Relaxed structures: MgAuP

One point defect at a time was put into MgAuP: P vacancy (7-fold site); Mg-on-Au antisite (3-fold site). The perfect cell has 24 atoms. Its lattice was held, and the atoms relaxed.

MgAuP (P3m1), relaxed in r2SCAN (our DFT code):
{"group": "P3m1", "cell": {"a": 4.137, "c": 8.15}, "sites": [["Au", "1a", 0, 0, 0.5023], ["Au", "1b", "1/3", "2/3", 0.1851], ["Mg", "1a", 0, 0, 0.0007], ["Mg", "1c", "2/3", "1/3", 0.696], ["P", "1b", "1/3", "2/3", 0.4725], ["P", "1b", "1/3", "2/3", 0.8875]]}

MgAuP (P3m1), relaxed in PBEsol (Quantum ESPRESSO):
{"group": "P3m1", "cell": {"a": 4.118, "c": 8.075}, "sites": [["Au", "1a", 0, 0, 0.5009], ["Au", "1c", "2/3", "1/3", 0.8159], ["Mg", "1a", 0, 0, 0.9953], ["Mg", "1b", "1/3", "2/3", 0.3008], ["P", "1c", "2/3", "1/3", 0.1159], ["P", "1c", "2/3", "1/3", 0.5271]]}

A neutral P vacancy (7-fold site) in MgAuP (P3m1), 24-atom cell, relaxed in r2SCAN (our DFT code):
{"group": "P3m1", "cell": {"a": 8.273, "c": 8.15}, "sites": [["Au", "1b", "1/3", "2/3", 0.2086], ["Au", "1c", "2/3", "1/3", 0.4593], ["Au", "3d", 0.1664, 0.3329, 0.5166], ["Au", "3d", 0.3339, 0.1669, 0.1747], ["Mg", "1a", 0, 0, 0.7152], ["Mg", "1c", "2/3", "1/3", 0.0054], ["Mg", "3d", 0.1775, 0.3551, 0.0215], ["Mg", "3d", 0.5212, 0.0423, 0.674], ["P", "1b", "1/3", "2/3", 0.5264], ["P", "3d", 0.3263, 0.1631, 0.4591], ["P", "3d", 0.332, 0.166, 0.8804]]}

A neutral P vacancy (7-fold site) in MgAuP (P3m1), 24-atom cell, relaxed in PBEsol (Quantum ESPRESSO):
{"group": "P3m1", "cell": {"a": 8.236, "c": 8.075}, "sites": [["Au", "1b", "1/3", "2/3", 0.2176], ["Au", "1c", "2/3", "1/3", 0.4466], ["Au", "3d", 0.1665, 0.3331, 0.5162], ["Au", "3d", 0.3316, 0.1658, 0.1742], ["Mg", "1a", 0, 0, 0.716], ["Mg", "1c", "2/3", "1/3", 0.0121], ["Mg", "3d", 0.181, 0.362, 0.0189], ["Mg", "3d", 0.5227, 0.0454, 0.6757], ["P", "1b", "1/3", "2/3", 0.5274], ["P", "3d", 0.3258, 0.1629, 0.461], ["P", "3d", 0.3318, 0.1659, 0.8786]]}

A neutral Mg-on-Au antisite (3-fold site) in MgAuP (P3m1), 24-atom cell, relaxed in r2SCAN (our DFT code):
{"group": "P3m1", "cell": {"a": 8.273, "c": 8.15}, "sites": [["Au", "1a", 0, 0, 0.1751], ["Au", "3d", 0.0078, 0.5039, 0.1947], ["Au", "3d", 0.3326, 0.1663, 0.5035], ["Mg", "1b", "1/3", "2/3", 0.0013], ["Mg", "1b", "1/3", "2/3", 0.3888], ["Mg", "1c", "2/3", "1/3", 0.7043], ["Mg", "3d", 0.1665, 0.333, 0.7008], ["Mg", "3d", 0.332, 0.166, 0.008], ["P", "1a", 0, 0, 0.458], ["P", "1a", 0, 0, 0.877], ["P", "3d", 0.0036, 0.5018, 0.4884], ["P", "3d", 0.5008, 0.0016, 0.8953]]}

A neutral Mg-on-Au antisite (3-fold site) in MgAuP (P3m1), 24-atom cell, relaxed in PBEsol (Quantum ESPRESSO):
{"group": "P3m1", "cell": {"a": 8.236, "c": 8.075}, "sites": [["Au", "1c", "2/3", "1/3", 0.1767], ["Au", "3d", 0.1632, 0.3264, 0.1939], ["Au", "3d", 0.5002, 0.0004, 0.4992], ["Mg", "1a", 0, 0, 0.0004], ["Mg", "1a", 0, 0, 0.3875], ["Mg", "1b", "1/3", "2/3", 0.706], ["Mg", "3d", 0.334, 0.167, 0.7027], ["Mg", "3d", 0.5005, 0.0011, 0.0123], ["P", "1c", "2/3", "1/3", 0.462], ["P", "1c", "2/3", "1/3", 0.8763], ["P", "3d", 0.1652, 0.3304, 0.4892], ["P", "3d", 0.1677, 0.3355, 0.8919]]}
